Crystal record: Ti4CoCu3 (P4mm)

The starting structure is that of TiCu (P4/nmm), with 1/4 of the Cu replaced by Co in one ordered arrangement.

Our DFT code relaxed the cell in PBEsol, with our DFT code's soft PAW datasets, plane waves to 420 eV, Gaussian smearing of 0.1 eV. That geometry also served for the hybrid HSE06 (our DFT code). A copy was also relaxed with the machine-learned potential SevenNet-l3i5 and r2SCAN (VASP).

Computing times, on virtual CPUs of a shared AMD EPYC server
Method | k-points | One run
PBEsol (our DFT code) | 9×9×7 | 56 s on 1 CPU
MS-B86bl (VASP) | 9×9×7 | not given
r2SCAN (VASP) | 9×9×7 | not given
HSE06 (our DFT code) | 7×7×6 | 3.9 min on 6 CPUs
SevenNet-l3i5 | n/a | under 1 s on 1 CPU
One run is the wall time to compute the 8-atom cell from scratch, at fixed geometry with those k-points, plus any analysis of its bands, orbitals and charges, which differs between methods.

The properties listed below are for a state with no moment on Co. HSE06 tends to make a metal's bands too wide and its moments too large, so a GGA is often nearer to measurement. The density of states is a broadened average over interpolated bands, and can be 20% or more from the value at the Fermi level itself.

Property | PBEsol | HSE06 | SevenNet-l3i5 | r2SCAN
Formation energy (eV/atom) | −0.147 | n/a | −0.195 | −0.103
Volume per atom (Å³) | 13.55 | n/a | 14.06 | 13.88
Bulk modulus (GPa) | 152 | n/a | 148 | n/a
Density of states at E_F (states/eV per atom) | 0.80 | 0.49 | n/a | 0.75
Shear modulus (GPa) | 62 | n/a | 41 | n/a
Debye temperature from elasticity (K) | 423 | n/a | 349 | n/a
Highest phonon at Γ (cm⁻¹) | 302 | n/a | 274 | n/a

It has no band gap in PBEsol. It has none in HSE06 either.

At 0 K, PBEsol finds no imaginary vibration at the zone centre.

The crystal is tetragonal (P4mm). Its primitive cell in extended XYZ format, in Å:
8
Lattice="4.2862 0 0 0 4.2862 0 0 0 5.9018" pbc="T T T"
Ti 0 2.143 3.856
Ti 2.143 2.143 2.1
Ti 2.143 0 3.856
Ti 0 0 2.109
Co 0 0 5.113
Cu 0 2.143 0.643
Cu 2.143 2.143 5.288
Cu 2.143 0 0.643